WHfO4 (Cmmm)

This crystal was modelled from WTiO4 (Cmmm; itself made from TiO2 by substitution) by replacing Ti by Hf.

The geometry is from LDA (our DFT code, 420 eV cutoff) under symmetry constraints. Values from the machine-learned potential PET-OMat-S follow a separate relaxation.

Computing times, on virtual CPUs of a shared Intel Xeon (Granite Rapids) server
Method | k-points | One run
LDA (our DFT code) | 9×9×14 | 81 s on 1 CPU
LAK (VASP) | 9×9×14 | not given
PET-OMat-S | n/a | under 1 s on 1 CPU
One run is the wall time to compute the 6-atom cell from scratch, at fixed geometry with those k-points, plus any analysis of its bands, orbitals and charges, which differs between methods.

LDA: This metal's phonons change too much with the k-mesh or smearing to give. The density of states is a broadened average over interpolated bands, and can be 20% or more from the value at the Fermi level itself.

Property | Method and value
Formation energy (eV/atom) | LDA gives −2.826
Volume per atom (Å³) | LDA gives 11.58, PET-OMat-S gives 12.57
Bulk modulus (GPa) | LDA gives 265
Density of states at E_F (states/eV per atom) | LDA gives 0.72
Shear modulus (GPa) | LDA gives 73
Debye temperature from elasticity (K) | LDA gives 397

It has no band gap in LDA, and the states at the Fermi level are mainly W d.

At 0 K, LDA finds it unstable, with imaginary vibration at the zone centre (down to 156i cm⁻¹).

data_WHfO4
_symmetry_space_group_name_H-M 'Cmmm'
_symmetry_Int_Tables_number 65
_cell_length_a 6.732
_cell_length_b 6.892
_cell_length_c 2.996
_cell_angle_alpha 90
_cell_angle_beta 90
_cell_angle_gamma 90
loop_
_atom_site_label
_atom_site_fract_x
_atom_site_fract_y
_atom_site_fract_z
O1 0 0.3009 0.5
O2 0.2065 0 0
Hf1 0 0 0.5
W1 0 0.5 0